Relaxed structures: NaCl

In NaCl, every Cl atom was replaced by H, Br or I. Each began in the structure of NaCl, and the atoms and the lattice relaxed within its symmetry.

NaCl (Fm-3m), relaxed in revTPSS (VASP):
{"group": "Fm-3m", "cell": {"a": 5.657}, "sites": [["Cl", "4b", 0, 0, 0.5], ["Na", "4a", 0, 0, 0]]}

NaCl (Fm-3m), relaxed in PBEsol+D3 (SIESTA):
{"group": "Fm-3m", "cell": {"a": 5.585}, "sites": [["Cl", "4b", 0, 0, 0.5], ["Na", "4a", 0, 0, 0]]}

NaH (Fm-3m), relaxed in revTPSS (VASP):
{"group": "Fm-3m", "cell": {"a": 4.786}, "sites": [["H", "4b", 0, 0, 0.5], ["Na", "4a", 0, 0, 0]]}

NaH (Fm-3m), relaxed in PBEsol+D3 (SIESTA):
{"group": "Fm-3m", "cell": {"a": 4.734}, "sites": [["H", "4b", 0, 0, 0.5], ["Na", "4a", 0, 0, 0]]}

NaBr (Fm-3m), relaxed in revTPSS (VASP):
{"group": "Fm-3m", "cell": {"a": 5.992}, "sites": [["Br", "4b", 0, 0, 0.5], ["Na", "4a", 0, 0, 0]]}

NaBr (Fm-3m), relaxed in PBEsol+D3 (SIESTA):
{"group": "Fm-3m", "cell": {"a": 5.876}, "sites": [["Br", "4b", 0, 0, 0.5], ["Na", "4a", 0, 0, 0]]}

NaI (Fm-3m), relaxed in revTPSS (VASP):
{"group": "Fm-3m", "cell": {"a": 6.485}, "sites": [["I", "4b", 0, 0, 0.5], ["Na", "4a", 0, 0, 0]]}

NaI (Fm-3m), relaxed in PBEsol+D3 (SIESTA):
{"group": "Fm-3m", "cell": {"a": 6.312}, "sites": [["I", "4b", 0, 0, 0.5], ["Na", "4a", 0, 0, 0]]}

NaBr (Fm-3m), held on the lattice of NaCl, relaxed in PBEsol (VASP):
{"group": "Fm-3m", "cell": {"a": 5.604}, "sites": [["Br", "4b", 0, 0, 0.5], ["Na", "4a", 0, 0, 0]]}

NaBr (Fm-3m), held on the lattice of NaCl, relaxed in PBE (Quantum ESPRESSO):
{"group": "Fm-3m", "cell": {"a": 5.705}, "sites": [["Br", "4b", 0, 0, 0.5], ["Na", "4a", 0, 0, 0]]}

NaBr (Fm-3m), held on the lattice of NaCl, relaxed in revTPSS (VASP):
{"group": "Fm-3m", "cell": {"a": 5.658}, "sites": [["Br", "4b", 0, 0, 0.5], ["Na", "4a", 0, 0, 0]]}

NaBr (Fm-3m), held on the lattice of NaCl, relaxed in PBEsol+D3 (SIESTA):
{"group": "Fm-3m", "cell": {"a": 5.585}, "sites": [["Br", "4b", 0, 0, 0.5], ["Na", "4a", 0, 0, 0]]}
